Relaxed structures: Mg2Zn3O5

In Mg2Zn3O5, every Mg atom was replaced by Cu, Cd or Sn. Each began in the structure of Mg2Zn3O5, and the atoms and the lattice relaxed within its symmetry.

Cu2Zn3O5 (R3m), relaxed in PBEsol (VASP):
{"group": "R3m", "cell": {"a": 3.202, "c": 38.97}, "sites": [["Cu", "3a", 0, 0, 0.2001], ["Cu", "3a", 0, 0, 0.5983], ["O", "3a", 0, 0, 0.0496], ["O", "3a", 0, 0, 0.2503], ["O", "3a", 0, 0, 0.4507], ["O", "3a", 0, 0, 0.6491], ["O", "3a", 0, 0, 0.852], ["Zn", "3a", 0, 0, 0.4], ["Zn", "3a", 0, 0, 0.8013], ["Zn", "3a", 0, 0, 0.9987]]}

Cd2Zn3O5 (R3m), relaxed in PBEsol (VASP):
{"group": "R3m", "cell": {"a": 3.33, "c": 42.069}, "sites": [["Cd", "3a", 0, 0, 0.1974], ["Cd", "3a", 0, 0, 0.6056], ["O", "3a", 0, 0, 0.0523], ["O", "3a", 0, 0, 0.2488], ["O", "3a", 0, 0, 0.4468], ["O", "3a", 0, 0, 0.6578], ["O", "3a", 0, 0, 0.8407], ["Zn", "3a", 0, 0, 0.0056], ["Zn", "3a", 0, 0, 0.4002], ["Zn", "3a", 0, 0, 0.7947]]}

Sn2Zn3O5 (R3m), unstable to distortion according to a learned potential, relaxed in PBEsol (VASP):
{"group": "R3m", "cell": {"a": 3.255, "c": 45.266}, "sites": [["O", "3a", 0, 0, 0.0535], ["O", "3a", 0, 0, 0.2488], ["O", "3a", 0, 0, 0.4442], ["O", "3a", 0, 0, 0.6631], ["O", "3a", 0, 0, 0.8348], ["Sn", "3a", 0, 0, 0.1957], ["Sn", "3a", 0, 0, 0.6099], ["Zn", "3a", 0, 0, 0.0093], ["Zn", "3a", 0, 0, 0.3999], ["Zn", "3a", 0, 0, 0.7906]]}

Cd2Zn3O5 (R3m), held on the lattice of Mg2Zn3O5, relaxed in PBEsol (VASP):
{"group": "R3m", "cell": {"a": 3.23, "c": 39.415}, "sites": [["Cd", "3a", 0, 0, 0.3935], ["Cd", "3a", 0, 0, 0.8031], ["O", "3a", 0, 0, 0.16], ["O", "3a", 0, 0, 0.3401], ["O", "3a", 0, 0, 0.5529], ["O", "3a", 0, 0, 0.7506], ["O", "3a", 0, 0, 0.9466], ["Zn", "3a", 0, 0, 0.2073], ["Zn", "3a", 0, 0, 0.601], ["Zn", "3a", 0, 0, 0.9948]]}
